In4SbAs2P (P-42m)

This crystal was derived from AlAs (F-43m) by replacing 25% of the As by P in an ordered pattern, then replacing 33.3% of the As by Sb in an ordered pattern, then replacing Al by In.

PBEsol: plane-wave DFT (Quantum ESPRESSO), gave the structure
mBJ: DFT with a model potential (VASP), at the PBEsol geometry
PET-OMAD-S+D3(BJ): machine-learned potential, relaxed for itself

Computing times, on virtual CPUs of a shared server
Method | k-points | One run
PBEsol (Quantum ESPRESSO) | 5×5×5 | 3.5 min on 6 CPUs
mBJ (VASP) | 5×5×5 | not given
PET-OMAD-S+D3(BJ) | n/a | under 1 s on 1 CPU
One run is the wall time to compute the 8-atom cell from scratch, at fixed geometry with those k-points, plus any analysis of its bands, orbitals and charges, which differs between methods.

The formation energy's elemental references include orthorhombic P.

The crystal is tetragonal (P-42m). Its primitive cell in extended XYZ format, in Å:
8
Lattice="6.1527 0 0 0 6.1363 0 0 0 6.1527" pbc="T T T"
In 0.076 6.114 0.076
In 3 6.114 3
In 0.076 3.09 3
In 3 3.09 0.076
P 1.538 1.534 1.538
Sb 4.615 1.534 4.615
As 1.538 4.602 4.615
As 4.615 4.602 1.538

In has 2 As at 2.65, 1 P at 2.59 and 1 Sb at 2.76 Å.

At 0 K, local-orbital PBE+D3 in the program CP2K finds no imaginary vibration at the zone centre.

Band gap (eV): PBEsol gives 0.00, mBJ gives 0.46
Formation energy (eV/atom): PBEsol gives −0.139, PET-OMAD-S+D3(BJ) gives −0.077
Volume per atom (Å³): PBEsol gives 29.04, PET-OMAD-S+D3(BJ) gives 28.08
Bulk modulus (GPa): PET-OMAD-S+D3(BJ) gives 57
Harmonic-mean electron mass (m_e): mBJ gives 0.047
Harmonic-mean hole mass (m_e): mBJ gives 0.11
Highest TO phonon at Γ (cm⁻¹): PET-OMAD-S+D3(BJ) gives 301

It has no band gap in PBEsol.